ReNbMo2S8 (P-6m2)

This crystal was built from TaWMo2S8 (P-6m2; itself made from MoS2 by substitution) by replacing Ta by Re, then replacing W by Nb.

How was it computed?
The geometry is from PBE+D3(BJ) (GPAW, 500 eV cutoff) under symmetry constraints.

Computing times, on virtual CPUs of a shared server
Method | k-points | One run
PBE+D3(BJ) (GPAW) | 11×11×1 | 2.2 min on 8 CPUs
One run is the wall time to compute the 12-atom cell from scratch, at fixed geometry with those k-points, plus any analysis of its bands, orbitals and charges, which differs between methods.

A machine-learned potential finds that this structure, once disturbed, distorts and gains at least 14 meV per atom. The density of states is a broadened average over interpolated bands, and can be 20% or more from the value at the Fermi level itself. The formation energy's elemental references include the S8 molecule. The spins were started parallel, and another order may lie lower.

Where are the atoms?
The crystal is hexagonal (P-6m2). Its primitive cell in POSCAR format:
ReNbMo2S8
1.0
3.201 0 0
-1.6005 2.7721 0
0 0 23.7102
S Mo Re Nb
8 2 1 1
Direct
0.3333 0.6667 0.9326
0 0 0.8136
0.3333 0.6667 0.0674
0 0 0.6829
0.3333 0.6667 0.4364
0 0 0.3171
0.3333 0.6667 0.5636
0 0 0.1864
0.3333 0.6667 0.7481
0.3333 0.6667 0.2519
0 0 0.5
0 0 0

What does the calculation predict?
Formation energy (eV/atom): PBE+D3(BJ) gives −0.899
Spin moment per atom (μB): PBE+D3(BJ) gives 0.03
Volume per atom (Å³): PBE+D3(BJ) gives 17.53
Density of states within 0.4 eV of E_F (states/eV per atom): PBE+D3(BJ) gives 0.40

It has no band gap in PBE+D3(BJ), and the states at the Fermi level are mainly Re d and Nb d.